Relaxed structures: K2TaNbO6

One point defect at a time was put into K2TaNbO6: Ta vacancy; Nb-on-Ta antisite. The perfect cell has 40 atoms. Its lattice was held, and the atoms relaxed.

A neutral Ta vacancy in K2TaNbO6 (P4/mmm), 40-atom cell, spin-polarized, relaxed in PBEsol (VASP):
{"group": "I4/mmm", "cell": {"a": 7.976, "c": 15.953}, "sites": [["K", "16m", 0.2395, 0.2395, 0.1212], ["Nb", "4d", 0, 0.5, 0.25], ["Nb", "4e", 0, 0, 0.2499], ["O", "4e", 0, 0, 0.1357], ["O", "4e", 0, 0, 0.378], ["O", "8g", 0, 0.5, 0.1258], ["O", "8i", 0, 0.2625, 0], ["O", "8j", 0, 0.2494, 0.5], ["O", "16n", 0, 0.2521, 0.2537], ["Ta", "2b", 0, 0, 0.5], ["Ta", "4c", 0, 0.5, 0]]}

A neutral Nb-on-Ta antisite in K2TaNbO6 (P4/mmm), 40-atom cell, relaxed in PBEsol (VASP):
{"group": "I4/mmm", "cell": {"a": 7.976, "c": 15.953}, "sites": [["K", "16m", 0.2496, 0.2496, 0.1255], ["Nb", "2a", 0, 0, 0], ["Nb", "4d", 0, 0.5, 0.25], ["Nb", "4e", 0, 0, 0.2501], ["O", "4e", 0, 0, 0.1251], ["O", "4e", 0, 0, 0.3749], ["O", "8g", 0, 0.5, 0.1251], ["O", "8i", 0, 0.2498, 0], ["O", "8j", 0, 0.25, 0.5], ["O", "16n", 0, 0.25, 0.25], ["Ta", "2b", 0, 0, 0.5], ["Ta", "4c", 0, 0.5, 0]]}
